Relaxed structures: InAl3N2As2

In InAl3N2As2, every As atom was replaced by P or Sb. Each began in the structure of InAl3N2As2, and the atoms and the lattice relaxed within its symmetry.

InAl3N2P2 (Cm), relaxed in PBEsol (our DFT code):
{"group": "Cm", "cell": {"a": 13.026, "b": 3.52, "c": 6.18, "beta": 117.31}, "sites": [["Al", "2a", 0.0002, 0.5, 0.8116], ["Al", "2a", 0.2227, 0, 0.8417], ["Al", "2a", 0.2823, 0.5, 0.4972], ["In", "2a", 0.4892, 0.5, 0.3398], ["N", "2a", 0.0506, 0, 0.7343], ["N", "2a", 0.3265, 0, 0.6647], ["P", "2a", 0.0861, 0.5, 0.2424], ["P", "2a", 0.2824, 0.5, 0.1082]]}

InAl3N2P2 (Cm), relaxed in HSE06 (our DFT code):
{"group": "Cm", "cell": {"a": 13.047, "b": 3.527, "c": 6.194, "beta": 117.45}, "sites": [["Al", "2a", 0.2234, 0, 0.8465], ["Al", "2a", 0.2802, 0.5, 0.4926], ["Al", "2a", 0.4992, 0, 0.8114], ["In", "2a", 0.4914, 0.5, 0.3428], ["N", "2a", 0.0511, 0, 0.7346], ["N", "2a", 0.3252, 0, 0.6621], ["P", "2a", 0.0847, 0.5, 0.2404], ["P", "2a", 0.285, 0.5, 0.1095]]}

InAl3N2P2 (Cm), relaxed in HSEsol (our DFT code):
{"group": "Cm", "cell": {"a": 12.972, "b": 3.511, "c": 6.148, "beta": 117.43}, "sites": [["Al", "2a", 0.2227, 0, 0.8436], ["Al", "2a", 0.2816, 0.5, 0.4949], ["Al", "2a", 0.4996, 0, 0.812], ["In", "2a", 0.4905, 0.5, 0.3413], ["N", "2a", 0.0504, 0, 0.7338], ["N", "2a", 0.3257, 0, 0.6633], ["P", "2a", 0.0853, 0.5, 0.2427], ["P", "2a", 0.2841, 0.5, 0.1085]]}

InAl3N2Sb2 (Cm), unstable to distortion according to a learned potential, relaxed in PBEsol (our DFT code):
{"group": "Cm", "cell": {"a": 15.121, "b": 3.071, "c": 7.837, "beta": 119.09}, "sites": [["Al", "2a", 0.0094, 0.5, 0.7783], ["Al", "2a", 0.2154, 0, 0.0495], ["Al", "2a", 0.3253, 0.5, 0.4161], ["In", "2a", 0.0048, 0, 0.3811], ["N", "2a", 0.1424, 0.5, 0.9613], ["N", "2a", 0.4579, 0.5, 0.6265], ["Sb", "2a", 0.2209, 0, 0.5703], ["Sb", "2a", 0.3839, 0, 0.9769]]}

InAl3N2Sb2 (Cm), unstable to distortion according to a learned potential, relaxed in BEEF-vdW (VASP):
{"group": "Cm", "cell": {"a": 15.654, "b": 3.121, "c": 8.164, "beta": 121.29}, "sites": [["Al", "2a", 0.0151, 0.5, 0.2447], ["Al", "2a", 0.2191, 0, 0.386], ["Al", "2a", 0.3315, 0.5, 0.235], ["In", "2a", 0.4958, 0.5, 0.6206], ["N", "2a", 0.1472, 0.5, 0.3216], ["N", "2a", 0.461, 0.5, 0.2765], ["Sb", "2a", 0.2174, 0, 0.8871], ["Sb", "2a", 0.3729, 0, 0.7885]]}

InAl3N2Sb2 (Cm), unstable to distortion according to a learned potential, relaxed in HSE06 (our DFT code):
{"group": "Cm", "cell": {"a": 15.306, "b": 3.092, "c": 8.08, "beta": 120.78}, "sites": [["Al", "2a", 0.1695, 0, 0.5669], ["Al", "2a", 0.2811, 0.5, 0.9488], ["Al", "2a", 0.4848, 0, 0.2164], ["In", "2a", 0.0038, 0, 0.6232], ["N", "2a", 0.0369, 0, 0.3588], ["N", "2a", 0.3529, 0, 0.0262], ["Sb", "2a", 0.1293, 0.5, 0.0543], ["Sb", "2a", 0.2816, 0.5, 0.4455]]}

InAl3N2Sb2 (Cm), unstable to distortion according to a learned potential, relaxed in HSEsol (our DFT code):
{"group": "Cm", "cell": {"a": 15.084, "b": 3.071, "c": 7.949, "beta": 120.03}, "sites": [["Al", "2a", 0.0136, 0.5, 0.7819], ["Al", "2a", 0.2182, 0, 0.0522], ["Al", "2a", 0.3289, 0.5, 0.429], ["In", "2a", 0.4986, 0.5, 0.3783], ["N", "2a", 0.1459, 0.5, 0.9715], ["N", "2a", 0.4622, 0.5, 0.636], ["Sb", "2a", 0.219, 0, 0.5603], ["Sb", "2a", 0.3738, 0, 0.9509]]}

InAl3N2P2 (Cm), held on the lattice of InAl3N2As2, relaxed in r2SCAN (our DFT code):
{"group": "Cm", "cell": {"a": 13.378, "b": 3.566, "c": 6.35, "beta": 117.42}, "sites": [["Al", "2a", 0.2234, 0, 0.856], ["Al", "2a", 0.2763, 0.5, 0.4854], ["Al", "2a", 0.4969, 0, 0.8083], ["In", "2a", 0.4942, 0.5, 0.3474], ["N", "2a", 0.053, 0, 0.7357], ["N", "2a", 0.3242, 0, 0.6572], ["P", "2a", 0.0828, 0.5, 0.2351], ["P", "2a", 0.2893, 0.5, 0.115]]}

InAl3N2P2 (Cm), held on the lattice of InAl3N2As2, relaxed in PBEsol (our DFT code):
{"group": "Cm", "cell": {"a": 13.323, "b": 3.521, "c": 6.376, "beta": 117.17}, "sites": [["Al", "2a", 0.2245, 0, 0.8514], ["Al", "2a", 0.2772, 0.5, 0.4896], ["Al", "2a", 0.4983, 0, 0.8074], ["In", "2a", 0.4921, 0.5, 0.3468], ["N", "2a", 0.0529, 0, 0.7334], ["N", "2a", 0.3244, 0, 0.6612], ["P", "2a", 0.0836, 0.5, 0.2334], ["P", "2a", 0.287, 0.5, 0.1166]]}

InAl3N2P2 (Cm), held on the lattice of InAl3N2As2, relaxed in HSE06 (our DFT code):
{"group": "Cm", "cell": {"a": 13.358, "b": 3.585, "c": 6.301, "beta": 117.7}, "sites": [["Al", "2a", 0.2227, 0, 0.8536], ["Al", "2a", 0.2777, 0.5, 0.4883], ["Al", "2a", 0.4975, 0, 0.8087], ["In", "2a", 0.4937, 0.5, 0.345], ["N", "2a", 0.0522, 0, 0.7348], ["N", "2a", 0.3248, 0, 0.6584], ["P", "2a", 0.0831, 0.5, 0.2381], ["P", "2a", 0.2883, 0.5, 0.1132]]}

InAl3N2P2 (Cm), held on the lattice of InAl3N2As2, relaxed in HSEsol (our DFT code):
{"group": "Cm", "cell": {"a": 13.267, "b": 3.571, "c": 6.234, "beta": 117.73}, "sites": [["Al", "2a", 0.2226, 0, 0.8498], ["Al", "2a", 0.279, 0.5, 0.4909], ["Al", "2a", 0.498, 0, 0.8092], ["In", "2a", 0.4927, 0.5, 0.3432], ["N", "2a", 0.0516, 0, 0.7344], ["N", "2a", 0.3251, 0, 0.6601], ["P", "2a", 0.0837, 0.5, 0.2408], ["P", "2a", 0.2873, 0.5, 0.1117]]}
